Relaxed structures: ReSSe

In ReSSe, every Re atom was replaced by Mo, Hf or W. Each began in the structure of ReSSe, and the atoms and the lattice relaxed within its symmetry.

ReSSe (P-6m2), unstable to distortion according to a learned potential, relaxed in PBE+D3(BJ) (VASP):
{"group": "P-6m2", "cell": {"a": 3.176, "c": 12.325}, "sites": [["Re", "1b", 0, 0, 0.5], ["Re", "1c", "1/3", "2/3", 0], ["S", "2g", 0, 0, 0.1254], ["Se", "2h", "1/3", "2/3", 0.3582]]}

MoSSe (P-6m2), relaxed in PBE+D3(BJ) (VASP):
{"group": "P-6m2", "cell": {"a": 3.21, "c": 12.398}, "sites": [["Mo", "1b", 0, 0, 0.5], ["Mo", "1c", "1/3", "2/3", 0], ["S", "2g", 0, 0, 0.1246], ["Se", "2h", "1/3", "2/3", 0.3628]]}

HfSSe (P-6m2), relaxed in PBE+D3(BJ) (VASP):
{"group": "P-6m2", "cell": {"a": 3.565, "c": 12.361}, "sites": [["Hf", "1b", 0, 0, 0.5], ["Hf", "1c", "1/3", "2/3", 0], ["S", "2g", 0, 0, 0.125], ["Se", "2h", "1/3", "2/3", 0.3629]]}

WSSe (P-6m2), relaxed in PBE+D3(BJ) (VASP):
{"group": "P-6m2", "cell": {"a": 3.214, "c": 12.465}, "sites": [["S", "2g", 0, 0, 0.1247], ["Se", "2h", "1/3", "2/3", 0.3627], ["W", "1b", 0, 0, 0.5], ["W", "1c", "1/3", "2/3", 0]]}

WSSe (P-6m2), held on the lattice of ReSSe, relaxed in PBE+D3(BJ) (VASP):
{"group": "P-6m2", "cell": {"a": 3.176, "c": 12.326}, "sites": [["S", "2g", 0, 0, 0.1269], ["Se", "2h", "1/3", "2/3", 0.3602], ["W", "1b", 0, 0, 0.5], ["W", "1c", "1/3", "2/3", 0]]}
